La4Y4Sc (I4/mmm)

The starting structure is a calculated one from the Alexandria database (agm006031038).

Method
PBEsol: plane-wave DFT (Quantum ESPRESSO), gave the structure
HSE06: hybrid DFT (our DFT code), at the PBEsol geometry
PBEsol+SOC: plane-wave DFT (our DFT code), relaxed for itself
PET-MAD-S 1.6: machine-learned potential, relaxed for itself

Computing times, on virtual CPUs of a shared AMD EPYC server
Method | k-points | One run
PBEsol (Quantum ESPRESSO) | 7×7×7 | not given
PBEsol+SOC (our DFT code) | 7×7×7 | 78 s on 2 CPUs
r2SCAN (our DFT code) | 7×7×7 | 66 s on 1 CPU
HSE06 (our DFT code) | 7×7×7 | 47 s on 16 CPUs
PET-MAD-S 1.6 | n/a | under 1 s on 1 CPU
One run is the wall time to compute the 9-atom cell from scratch, at fixed geometry with those k-points, plus any analysis of its bands, orbitals and charges, which differs between methods.

HSE06 tends to make a metal's bands too wide and its moments too large, so a GGA is often nearer to measurement. The density of states is a broadened average over interpolated bands, and can be 20% or more from the value at the Fermi level itself.

Structure
The crystal is tetragonal (I4/mmm). Its primitive cell in extended XYZ format, in Å:
9
Lattice="-5.3139 5.3139 2.5345 5.3139 -5.3139 2.5345 5.3139 5.3139 -2.5345" pbc="T T T"
Sc 0 0 0
Y 3.589 3.589 0
Y 1.725 1.725 2.534
Y 1.725 -1.725 2.534
Y -1.725 1.725 2.534
La 3.541 0 0
La 7.087 0 0
La 0 3.541 0
La 0 7.087 0

Properties
Formation energy (eV/atom): PBEsol gives 0.044, PBEsol+SOC gives 0.043, PET-MAD-S 1.6 gives 0.035
Volume per atom (Å³): PBEsol gives 31.81, PBEsol+SOC gives 31.75, PET-MAD-S 1.6 gives 34.12
Bulk modulus (GPa): PET-MAD-S 1.6 gives 33
Density of states at E_F (states/eV per atom): PBEsol gives 1.73, HSE06 gives 1.31, PBEsol+SOC gives 1.74
Shear modulus (GPa): PET-MAD-S 1.6 gives 11
Debye temperature from elasticity (K): PET-MAD-S 1.6 gives 147
Highest phonon at Γ (cm⁻¹): PBEsol+SOC gives 151, PET-MAD-S 1.6 gives 137

It has no band gap in PBEsol, and the states at the Fermi level are mainly Y d and La d. It has none in HSE06 either.

Stability
At 0 K, PBEsol in our DFT code finds no imaginary vibration at the zone centre. In PBEsol it is unstable against its elements.